Computed properties of Sr3Nb2S7 (C2/m)

Sr3Nb2S7 was derived from Sr3Ir2S7 (C2/m; itself made from Sr3Ir2O7 by substitution) by replacing Ir by Nb.

Structure relaxed by PBEsol in a DFT program. Relaxed separately: the machine-learned potential PET-OMat-S.

Computing times, on virtual CPUs of a shared Intel Xeon (Granite Rapids) server
Method | k-points | One run
PBEsol | 7×7×3 | 52 s on 1 CPU
r2SCAN | 7×7×3 | 3 min on 2 CPUs
PET-OMat-S | n/a | under 1 s on 1 CPU
One run is the wall time to compute the 12-atom cell from scratch, at fixed geometry with those k-points, plus any analysis of its bands, orbitals and charges, which differs between methods.

A machine-learned potential finds that this structure, once disturbed, distorts and gains at least 40 meV per atom. The relaxed crystal lies within 0.1 Å of the higher symmetry I4/mmm. In a test of crystals so near a higher symmetry, about one in twenty had stopped over 1 meV per atom short of its minimum. The density of states is a broadened average over interpolated bands, and can be 20% or more from the value at the Fermi level itself. The formation energy's elemental references include the S8 molecule.

{"space_group": "C2/m (No. 12)", "abc_angstrom": [6.721, 6.719, 12.652], "angles": [90, 105.36, 90], "sites": [["S", "4i", 0.2001, 0, 0.4016], ["S", "2a", 0, 0, 0], ["S", "8j", 0.3503, 0.2495, 0.1956], ["Sr", "2b", 0, 0.5, 0], ["Sr", "4i", 0.3146, 0, 0.6358], ["Nb", "4i", 0.1014, 0, 0.1979]]}

Property | Method and value
Formation energy (eV/atom) | PBEsol gives −1.538, PET-OMat-S gives −1.436
Volume per atom (Å³) | PBEsol gives 22.96, PET-OMat-S gives 24.05
Bulk modulus (GPa) | PET-OMat-S gives 71
Density of states within 0.4 eV of E_F (states/eV per atom) | PBEsol gives 0.26

It has no band gap in PBEsol, and the states at the Fermi level are mainly Nb d and S p.

At 0 K, PET-OMat-S finds it unstable, with imaginary vibration at the zone centre (down to 28i cm⁻¹).